Computed properties of W2NbGeSi5 (I4mm)

W2NbGeSi5 was modelled from W2MoGeSi5 (I4mm; itself made from WSi2 by substitution) by replacing Mo by Nb.

We optimised the atoms and lattice with plane-wave PBEsol in VASP, keeping the symmetry. For comparison we relaxed it with the machine-learned potential PET-MAD-S 1.6.

Computing times, on virtual CPUs of a shared server
Method | k-points | One run
PBEsol (VASP) | 10×10×10 | 5.5 min on 2 CPUs
rSCAN (VASP) | 10×10×10 | 2.7 min on 4 CPUs
PET-MAD-S 1.6 | n/a | under 1 s on 1 CPU
One run is the wall time to compute the 9-atom cell from scratch, at fixed geometry with those k-points, plus any analysis of its bands, orbitals and charges, which differs between methods.

The density of states is a broadened average over interpolated bands, and can be 20% or more from the value at the Fermi level itself.

The crystal is tetragonal (I4mm). Its primitive cell in extended XYZ format, in Å:
9
Lattice="0 -3.2314 0 -3.2314 0 0 -1.6157 -1.6157 -12.0217" pbc="T T T"
Si -3.231 -3.231 -2.594
Si -1.616 -1.616 -6.777
Si -1.616 -1.616 -9.371
Si -3.231 -3.231 -10.693
Si -1.616 -1.616 -1.276
Ge -3.231 -3.231 -5.371
Nb -1.616 -1.616 -3.962
W -1.616 -1.616 -11.977
W -3.231 -3.231 -8.086

Property | PBEsol | PET-MAD-S 1.6
Formation energy (eV/atom) | −0.437 | −0.301
Volume per atom (Å³) | 13.95 | 13.95
Bulk modulus (GPa) | n/a | 183
Density of states at E_F (states/eV per atom) | 0.21 | n/a

It has no band gap in PBEsol, and the states at the Fermi level are mainly W d and Nb d.

At 0 K, PET-MAD-S 1.6 finds no imaginary vibration in a supercell of 36 atoms.